Relaxed structures: TaNbSn4

One point defect at a time was put into TaNbSn4: Sn vacancy; Nb-on-Sn antisite. The perfect cell has 24 atoms. Its lattice was held, and the atoms relaxed.

TaNbSn4 (I4/mcm), relaxed in r2SCAN:
{"group": "I4/mcm", "cell": {"a": 6.903, "c": 11.403}, "sites": [["Nb", "4a", 0, 0, 0.25], ["Sn", "16l", 0.1555, 0.3445, 0.1301], ["Ta", "4c", 0, 0, 0]]}

TaNbSn4 (I4/mcm), relaxed in PBEsol:
{"group": "I4/mcm", "cell": {"a": 6.837, "c": 11.342}, "sites": [["Nb", "4a", 0, 0, 0.25], ["Sn", "16l", 0.157, 0.343, 0.1304], ["Ta", "4c", 0, 0, 0]]}

A neutral Sn vacancy in TaNbSn4 (I4/mcm), 24-atom cell, relaxed in r2SCAN (doubtful: the result may have an error that comes from the set-up or the analysis):
23
Lattice="0 6.9028 0 6.9028 0 0 0 0 -11.4031" pbc="T T T"
Sn 1.775 1.744 -10.019
Sn 5.237 1.786 -10.03
Sn 5.195 5.227 -10.019
Nb 0.013 0.019 -8.498
Nb 3.47 3.465 -8.498
Sn 2.392 5.843 -7.293
Sn 4.48 1.029 -7.152
Sn 1.064 2.44 -7.115
Sn 5.891 4.515 -7.115
Ta 0.018 0.051 -5.711
Ta 3.502 3.47 -5.711
Sn 4.541 1.09 -4.193
Sn 1.123 2.394 -4.167
Sn 5.845 4.574 -4.167
Sn 2.362 5.814 -4.25
Nb 0.02 0.029 -2.858
Nb 3.48 3.471 -2.858
Sn 2.455 1.065 -1.49
Sn 5.921 2.47 -1.483
Sn 4.516 5.906 -1.49
Sn 1.111 4.562 -1.273
Ta 0.052 0.029 -0.065
Ta 3.48 3.503 -0.065

A neutral Sn vacancy in TaNbSn4 (I4/mcm), 24-atom cell, relaxed in PBEsol (doubtful: the result may have an error that comes from the set-up or the analysis):
23
Lattice="0 6.8374 0 6.8374 0 0 0 0 -11.3421" pbc="T T T"
Sn 1.775 1.707 -9.957
Sn 5.204 1.785 -9.962
Sn 5.126 5.193 -9.957
Nb 0.013 0.012 -8.459
Nb 3.431 3.431 -8.459
Sn 2.36 5.778 -7.248
Sn 4.439 1.02 -7.117
Sn 1.058 2.407 -7.082
Sn 5.826 4.477 -7.082
Ta 0.017 0.048 -5.679
Ta 3.467 3.436 -5.679
Sn 4.517 1.098 -4.165
Sn 2.326 5.745 -4.22
Sn 1.125 2.361 -4.145
Sn 5.78 4.544 -4.145
Nb 0.022 0.029 -2.839
Nb 3.448 3.441 -2.839
Sn 2.426 1.063 -1.488
Sn 5.859 2.44 -1.476
Sn 4.482 5.845 -1.488
Sn 1.102 4.521 -1.294
Ta 0.056 0.028 -0.061
Ta 3.446 3.474 -0.061

A neutral Nb-on-Sn antisite in TaNbSn4 (I4/mcm), 24-atom cell, relaxed in r2SCAN:
24
Lattice="0 6.9028 0 6.9028 0 0 0 0 -11.4031" pbc="T T T"
Ta 3.395 3.478 -11.383
Ta 0.027 6.847 -11.383
Sn 2.087 1.39 -9.974
Sn 5.81 2.359 -9.958
Sn 4.842 5.538 -9.974
Nb 0.986 4.437 -9.766
Nb 3.443 3.441 -8.56
Nb 6.892 6.894 -8.56
Sn 2.333 5.785 -7.259
Sn 4.468 1.016 -7.247
Sn 1.073 2.423 -7.165
Sn 5.874 4.525 -7.165
Ta 0.002 0.047 -5.709
Ta 3.498 3.453 -5.709
Sn 4.522 1.071 -4.251
Sn 2.379 5.83 -4.258
Sn 1.083 2.424 -4.184
Sn 5.875 4.534 -4.184
Nb 0.02 0.006 -2.857
Nb 3.458 3.472 -2.857
Sn 2.421 1.065 -1.508
Sn 5.818 2.366 -1.493
Sn 4.516 5.872 -1.508
Sn 1.11 4.561 -1.326

A neutral Nb-on-Sn antisite in TaNbSn4 (I4/mcm), 24-atom cell, relaxed in PBEsol:
24
Lattice="0 6.8374 0 6.8374 0 0 0 0 -11.3421" pbc="T T T"
Ta 3.366 3.445 -11.315
Ta 0.026 6.784 -11.315
Sn 2.14 1.303 -9.905
Sn 5.761 2.342 -9.892
Sn 4.721 5.558 -9.905
Nb 0.976 4.395 -9.728
Nb 3.412 3.412 -8.521
Nb 6.831 6.831 -8.521
Sn 4.449 1.03 -7.204
Sn 2.297 5.716 -7.223
Sn 1.072 2.388 -7.143
Sn 5.806 4.491 -7.143
Ta 0.004 0.043 -5.676
Ta 3.462 3.422 -5.676
Sn 4.491 1.072 -4.215
Sn 1.082 2.386 -4.167
Sn 5.805 4.5 -4.167
Sn 2.346 5.764 -4.224
Nb 0.02 0.004 -2.839
Nb 3.422 3.439 -2.839
Sn 2.379 1.069 -1.507
Sn 5.755 2.337 -1.483
Sn 4.488 5.798 -1.507
Sn 1.1 4.519 -1.333
